Relaxed structures: Mn2V2O7

Films of Mn2V2O7 with (110) faces were cut to different thicknesses. Each has the bulk's composition, and bare surfaces. Indices refer to the conventional cell of the ordered crystal (C2/m). The in-plane lattice was held at the bulk's, and all atoms relaxed.

The (110) surface of Mn2V2O7 (C2/m), 5.0 Å film, spin-polarized, relaxed in PBEsol:
11
Lattice="5.0088 0.0002 0 -0.6191 5.2901 0 0 0 17.2475" pbc="T T F"
O 3.427 0.008 6.558
O 0.828 2.97 6.566
Mn 4.829 1.332 7.164
V 1.649 4.284 7.31
O 1.114 0.04 8.068
O 2.505 3.521 8.624
O 4.514 1.712 9.179
V 3.36 2.759 9.938
Mn 0.799 0.42 10.083
O 2.201 1.744 10.69
O 4.181 4.073 10.681

The (110) surface of Mn2V2O7 (C2/m), 10.0 Å film, spin-polarized, relaxed in PBEsol:
22
Lattice="5.0088 0.0002 0 -0.6191 5.2901 0 0 0 22.2388" pbc="T T F"
O 3.403 0.035 6.5
O 0.854 2.989 6.635
Mn 4.834 1.327 7.09
V 1.656 4.342 7.332
O 1.113 0.089 8.1
O 2.59 3.68 8.656
O 4.275 1.61 8.99
V 3.323 2.716 9.907
Mn 0.615 0.428 10.129
O 1.898 2.019 10.681
O 4.238 3.929 10.727
O 1.391 4.866 11.511
O 4.35 1.486 11.557
Mn 0.624 3.077 12.109
V 2.925 0.789 12.332
O 1.973 1.896 13.249
O 3.039 5.115 13.583
O 0.126 3.416 14.139
V 3.973 4.453 14.906
Mn 1.414 2.178 15.149
O 0.385 0.516 15.604
O 2.844 3.47 15.739

The (110) surface of Mn2V2O7 (C2/m), 15.0 Å film, spin-polarized, relaxed in PBEsol:
33
Lattice="5.0088 0.0002 0 -0.6191 5.2901 0 0 0 27.23" pbc="T T F"
O 3.409 0.023 6.499
O 0.844 2.994 6.626
Mn 4.833 1.326 7.072
V 1.651 4.341 7.331
O 1.116 0.103 8.093
O 2.559 3.669 8.664
O 4.26 1.612 8.96
V 3.328 2.709 9.904
Mn 0.614 0.445 10.124
O 1.883 2.033 10.7
O 4.265 3.942 10.673
O 4.317 1.519 11.505
O 1.373 4.891 11.601
Mn 0.614 3.075 12.056
V 2.903 0.856 12.359
O 1.936 1.947 13.295
O 3.124 5.274 13.615
O -0.077 3.311 13.935
V 3.964 4.402 14.871
Mn 1.244 2.183 15.174
O 0.485 0.367 15.629
O 2.55 3.739 15.725
O -0.024 3.225 16.53
O 2.602 1.316 16.557
Mn 1.244 4.813 17.106
V 3.539 2.549 17.326
O 2.607 3.646 18.27
O 4.308 1.589 18.566
O 0.743 5.155 19.137
V 0.208 0.916 19.899
Mn 2.034 3.932 20.158
O 1.014 2.264 20.604
O 3.458 5.235 20.731
